WNi5Al4 (P4/mmm)

WNi5Al4 was modelled from WIr5Al4 (P4/mmm) by replacing Ir by Ni.

How was it computed?
We optimised the atoms and lattice with plane-wave r2SCAN in our DFT code, keeping the symmetry. For comparison we relaxed it with the hybrid HSE06 (our DFT code), PBEsol (our DFT code) and the machine-learned potential PET-OMat-S.

Computing times, on virtual CPUs of a shared Intel Xeon server
Method | k-points | One run
r2SCAN (our DFT code) | 11×11×2 | 58 s on 1 CPU
r2SCAN (VASP) | 11×11×2 | not given
PBEsol (our DFT code) | 11×11×2 | 58 s on 1 CPU
r2SCAN (our DFT code, second run) | 11×11×2 | 2 min on 1 CPU
HSE06 (our DFT code) | 10×10×2 | 50 s on 4 CPUs
HSEsol (our DFT code) | 10×10×2 | 48 s on 4 CPUs
PET-OMat-S | n/a | under 1 s on 1 CPU
One run is the wall time to compute the 10-atom cell from scratch, at fixed geometry with those k-points, plus any analysis of its bands, orbitals and charges, which differs between methods.

The properties listed below are for a state with no moment on Ni. HSE06 tends to make a metal's bands too wide and its moments too large, so a GGA is often nearer to measurement. The density of states is a broadened average over interpolated bands, and can be 20% or more from the value at the Fermi level itself.

Where are the atoms?
The crystal is tetragonal (P4/mmm). Its primitive cell in POSCAR format:
WNi5Al4
1.0
2.7912 0 0
0 2.7912 0
0 0 15.3473
Al W Ni
4 1 5
Direct
0 0 0.2093
0 0 0.7907
0 0 0.403
0 0 0.597
0 0 0
0.5 0.5 0.5
0.5 0.5 0.114
0.5 0.5 0.886
0.5 0.5 0.3062
0.5 0.5 0.6938

What does the calculation predict?
Property | Method and value
Formation energy (eV/atom) | r2SCAN gives −0.506, HSE06 gives −0.513, PBEsol gives −0.518, PET-OMat-S gives −0.502
Volume per atom (Å³) | r2SCAN gives 11.96, HSE06 gives 11.95, PBEsol gives 11.92, PET-OMat-S gives 12.24
Bulk modulus (GPa) | PBEsol gives 194, PET-OMat-S gives 177
Density of states at E_F (states/eV per atom) | r2SCAN gives 0.58, HSE06 gives 0.43, PBEsol gives 0.59
Shear modulus (GPa) | PBEsol gives 88, PET-OMat-S gives 73
Debye temperature from elasticity (K) | PBEsol gives 479, PET-OMat-S gives 438

It has no band gap in r2SCAN. It has none in HSE06 or HSEsol either.

What is known of its stability?
At 0 K, PBEsol finds no imaginary vibration at the zone centre.